Relaxed structures: In4AlP5

Hydrostatic pressure was applied to In4AlP5. The atoms and the lattice relaxed at each pressure.

In4AlP5 (Imm2), at 2 GPa, relaxed in PBE (GPAW):
{"group": "Imm2", "cell": {"a": 4.1, "b": 20.514, "c": 5.794}, "sites": [["Al", "2a", 0, 0, 0.0019], ["In", "4d", 0, 0.1973, 0.9989], ["In", "4d", 0, 0.4038, 0.0009], ["P", "2b", 0, 0.5, 0.2821], ["P", "4d", 0, 0.0935, 0.241], ["P", "4d", 0, 0.3003, 0.2422]]}

In4AlP5 (Imm2), at 4 GPa, relaxed in PBE (GPAW):
{"group": "Imm2", "cell": {"a": 4.066, "b": 20.343, "c": 5.743}, "sites": [["Al", "2a", 0, 0, 0.0013], ["In", "4d", 0, 0.1972, 0.9992], ["In", "4d", 0, 0.4038, 0.0009], ["P", "2b", 0, 0.5, 0.2824], ["P", "4d", 0, 0.0934, 0.241], ["P", "4d", 0, 0.3003, 0.242]]}

In4AlP5 (Imm2), at 6 GPa, relaxed in PBE (GPAW):
{"group": "Imm2", "cell": {"a": 4.035, "b": 20.19, "c": 5.698}, "sites": [["Al", "2a", 0, 0, 0.0006], ["In", "4d", 0, 0.1971, 0.9995], ["In", "4d", 0, 0.4038, 0.001], ["P", "2b", 0, 0.5, 0.2827], ["P", "4d", 0, 0.0933, 0.241], ["P", "4d", 0, 0.3003, 0.2418]]}

In4AlP5 (Imm2), at 8 GPa, relaxed in PBE (GPAW):
{"group": "Imm2", "cell": {"a": 4.007, "b": 20.052, "c": 5.656}, "sites": [["Al", "2a", 0, 0, 0.0001], ["In", "4d", 0, 0.197, 0.9998], ["In", "4d", 0, 0.4039, 0.0011], ["P", "2b", 0, 0.5, 0.283], ["P", "4d", 0, 0.0932, 0.241], ["P", "4d", 0, 0.3002, 0.2416]]}
